Crystal record: Fe2PdNiB2 (Cm)

The starting structure is that of Ni2B (I4/mcm), with 1/2 of the Ni replaced by Fe and 1/4 of the Ni replaced by Pd in one ordered arrangement.

VASP relaxed the cell in PBEsol, with PBE PAW potentials (B, Fe, Ni, Pd), a 520 eV cutoff, Gaussian smearing of 0.1 eV. A copy was also relaxed with the machine-learned potential PET-OMat-S.

Computing times, on virtual CPUs of a shared server
Method | k-points | Work | Runs | Total CPU time
PBEsol (VASP) | 8×8×4 | 4 cells of 12 atoms, relaxed | 21 | 8 h
PET-OMat-S | n/a | 4 cells of 12 atoms, relaxed, some with phonons and elastic constants | 150 | 0.8 min
This crystal was computed as one of a series. A total includes any relaxation, mostly from another method's geometry, and further runs for band edges, spin states, other properties or references, whose cells and meshes can differ.

The density of states is a broadened average over interpolated bands, and can be 20% or more from the value at the Fermi level itself. The spins were started parallel, and another order may lie lower.

Property | PBEsol | PET-OMat-S
Formation energy (eV/atom) | −0.202 | −0.140
Spin moment per atom (μB) | 0.72 | n/a
Volume per atom (Å³) | 9.47 | 9.80
Bulk modulus (GPa) | n/a | 185
Density of states within 0.4 eV of E_F (states/eV per atom) | 0.74 | n/a

It has no band gap in PBEsol, and the states at the Fermi level are mainly Fe d.

At 0 K, PET-OMat-S finds no imaginary vibration in a supercell of 48 atoms.

data_Fe2PdNiB2
_symmetry_space_group_name_H-M 'Cm'
_symmetry_Int_Tables_number 8
_cell_length_a 7.264
_cell_length_b 4.343
_cell_length_c 7.206
_cell_angle_alpha 90
_cell_angle_beta 90.15
_cell_angle_gamma 90
loop_
_atom_site_label
_atom_site_fract_x
_atom_site_fract_y
_atom_site_fract_z
B1 0.4963 0.2359 0.0171
B2 0.4986 0.2247 0.4888
Fe1 0.2504 0 0.0933
Fe2 0.4185 0 0.7464
Fe3 0.7529 0 0.5631
Fe4 0.2469 0 0.4176
Ni1 0.584 0 0.2511
Ni2 0.9245 0 0.2553
Pd1 0.7491 0 0.916
Pd2 0.0837 0 0.7454